Cu2Sb2O2SSe (P4mm)

Cu2Sb2O2SSe was derived from Cu2Bi2O2SSe (P4mm) by replacing Bi by Sb.

We optimised the atoms and lattice with plane-wave r2SCAN+D3(BJ) in VASP, keeping the symmetry. We then ran the hybrid HSE06+D3(BJ) (VASP) on the result. For comparison we relaxed it with rev-vdW-DF2 (VASP).

Computing times, on virtual CPUs of a shared Intel Xeon server
Method | k-points | One run
r2SCAN+D3(BJ) (VASP) | 10×10×5 | not given
r2SCAN+D3(BJ) (GPAW) | 10×10×5 | 4.7 min on 8 CPUs
rev-vdW-DF2 (VASP) | 10×10×5 | not given
r2SCAN+D4 (VASP) | 10×10×5 | not given
TASK (GPAW) | 10×10×5 | 8.2 min on 2 CPUs
SCAN0 (VASP) | 6×6×3 | not given
HSE06+D3(BJ) (VASP) | 10×10×6 | not given
One run is the wall time to compute the 8-atom cell from scratch, at fixed geometry with those k-points, plus any analysis of its bands, orbitals and charges, which differs between methods. HSE06+D3(BJ) (VASP) takes its exact exchange from every second k-point along each axis.

Spin-orbit coupling is left out of the properties listed below, though the crystal holds Sb. The formation energy's elemental references include the S8 molecule.

data_Cu2Sb2O2SSe
_symmetry_space_group_name_H-M 'P4mm'
_symmetry_Int_Tables_number 99
_cell_length_a 3.763
_cell_length_b 3.763
_cell_length_c 8.724
_cell_angle_alpha 90
_cell_angle_beta 90
_cell_angle_gamma 90
loop_
_atom_site_label
_atom_site_fract_x
_atom_site_fract_y
_atom_site_fract_z
O1 0 0.5 0.1413
S1 0.5 0.5 0.8191
Cu1 0 0.5 0.6606
Se1 0 0 0.4669
Sb1 0 0 0.0068
Sb2 0.5 0.5 0.2864

Sb has 4 O at 2.22 to 2.27 Å.

Property | r2SCAN+D3(BJ) | HSE06+D3(BJ) | rev-vdW-DF2
Band gap (eV) | 0.37 | 0.91 | 0.13
Formation energy (eV/atom) | −0.710 | n/a | −0.726
Volume per atom (Å³) | 15.44 | n/a | 15.87
Harmonic-mean electron mass (m_e) | 0.241 | n/a | n/a
Harmonic-mean hole mass (m_e) | 0.38 | n/a | n/a

In r2SCAN+D3(BJ) the gap is indirect. SCAN0 typically makes a semiconductor's gap 0.7 eV too wide. The hybrid SCAN0 in the program VASP disagrees on the band gap, giving 1.66 eV.

At 0 K, the machine-learned potential MACE-MPA-0+D3(BJ) finds no imaginary vibration in a supercell of 32 atoms.